Relaxed structures: AgInPCl

The amount of Mg in strained AgInPCl was varied, by putting it in place of one In atom in cells of 36 and 16 atoms. In each cell the atoms and the lattice normal to the strained plane relaxed.

AgInPCl (Cm), under +4.5% of biaxial strain in the (10-10) plane (on the ordered crystal's own axes), relaxed in PBE (VASP):
{"group": "Cm", "cell": {"a": 7.162, "b": 4.401, "c": 7.409, "beta": 94.14}, "sites": [["Ag", "2a", 0.4009, 0, 0.4359], ["Cl", "2a", 0.1597, 0.5, 0.6761], ["In", "2a", 0.1362, 0.5, 0.026], ["P", "2a", 0.3032, 0, 0.122]]}

Mg substituting for In in AgInPCl (Cm), under +4.5% of biaxial strain in the (10-10) plane (on the ordered crystal's own axes), 11.1% Mg, spin-polarized, relaxed in PBE (VASP):
36
Lattice="6.6008 7.3067 3.3142 6.6008 -7.3067 -3.3142 0 7.5926 -7.1876" pbc="T T T"
P 6.606 1.221 -8.374
Ag 6.686 3.621 -8.177
In 11.001 7.833 -6.18
In 2.237 7.747 -6.084
In 6.565 7.747 -6.084
Cl 2.355 5.121 -6.022
Cl 6.446 5.121 -6.022
In 6.581 0.456 -5.945
Cl 11.001 5.213 -5.901
Cl 6.481 -2.245 -5.823
P 8.796 8.527 -5.06
P 8.851 0.96 -4.921
Ag 4.401 3.605 -4.886
P 4.401 8.332 -4.853
Ag 8.716 10.928 -4.862
P 4.401 1.185 -4.826
Ag 8.948 3.231 -4.201
Ag 4.401 10.54 -4.025
In 8.821 7.763 -2.631
In 4.401 0.223 -2.459
In 8.765 0.249 -2.483
Cl 8.921 5.062 -2.508
Mg 4.401 7.194 -2.545
Cl 4.401 -2.375 -2.433
Cl 8.607 -2.375 -2.277
Cl 4.401 4.806 -2.349
P 6.55 8.267 -1.607
P 11.001 0.995 -1.416
Ag 11.001 3.42 -1.387
P 2.228 0.971 -1.32
P 6.573 0.971 -1.32
Ag 2.342 3.324 -0.908
Ag 6.459 3.324 -0.908
Ag 6.454 10.538 -0.887
In 6.637 7.556 0.831
Cl 6.795 4.932 1.037

Mg substituting for In in AgInPCl (Cm), under +4.5% of biaxial strain in the (10-10) plane (on the ordered crystal's own axes), 25% Mg, relaxed in PBE (VASP):
16
Lattice="-4.4005 0.1924 -6.8606 -4.4005 -0.1924 6.8606 4.4005 7.4024 -0.183" pbc="T T T"
P -4.294 1.08 -4.864
Cl -4.259 5.083 -2.472
Cl -0.141 5.083 -2.472
In -4.447 0.309 -2.433
Ag -2.2 3.493 -1.5
P -2.2 1.072 -1.422
P -6.601 0.884 -1.163
Ag -6.601 2.997 -0.114
Mg -2.2 7.008 0.884
In -2.2 0.451 1.04
Cl -2.2 4.666 1.032
Cl 2.2 5.099 1.15
P -4.507 0.887 1.997
Ag -4.688 3.241 2.402
Ag 0.287 3.241 2.402
In -4.354 0.117 4.428
